Relaxed structures: Ru2FeSn

One point defect at a time was put into Ru2FeSn: Ru vacancy; Fe-on-Ru antisite; Sn-on-Ru antisite. The perfect cell has 32 atoms. Its lattice was held, and the atoms relaxed.

A neutral Fe-on-Ru antisite in Ru2FeSn (Fm-3m), 32-atom cell, spin-polarized, relaxed in PBEsol (GPAW):
{"group": "F-43m", "cell": {"a": 12.299}, "sites": [["Fe", "4a", 0, 0, 0], ["Fe", "16e", 0.1224, 0.1224, 0.1224], ["Fe", "16e", 0.1251, 0.1251, 0.6251], ["Ru", "4b", 0, 0, 0.5], ["Ru", "4c", 0.25, 0.25, 0.25], ["Ru", "4d", 0.25, 0.25, 0.75], ["Ru", "24f", 0, 0, 0.2505], ["Ru", "24g", 0.0005, 0.25, 0.75], ["Sn", "16e", 0.124, 0.376, 0.624], ["Sn", "16e", 0.1257, 0.1257, 0.3743]]}

A neutral Sn-on-Ru antisite in Ru2FeSn (Fm-3m), 32-atom cell, spin-polarized, relaxed in PBEsol (GPAW):
{"group": "F-43m", "cell": {"a": 12.299}, "sites": [["Fe", "16e", 0.1233, 0.1233, 0.6233], ["Fe", "16e", 0.1281, 0.1281, 0.1281], ["Ru", "4b", 0, 0, 0.5], ["Ru", "4c", 0.25, 0.25, 0.25], ["Ru", "4d", 0.25, 0.25, 0.75], ["Ru", "24f", 0, 0, 0.2444], ["Ru", "24g", 0.0014, 0.25, 0.25], ["Sn", "4a", 0, 0, 0], ["Sn", "16e", 0.1243, 0.1243, 0.3757], ["Sn", "16e", 0.1315, 0.1315, 0.8685]]}
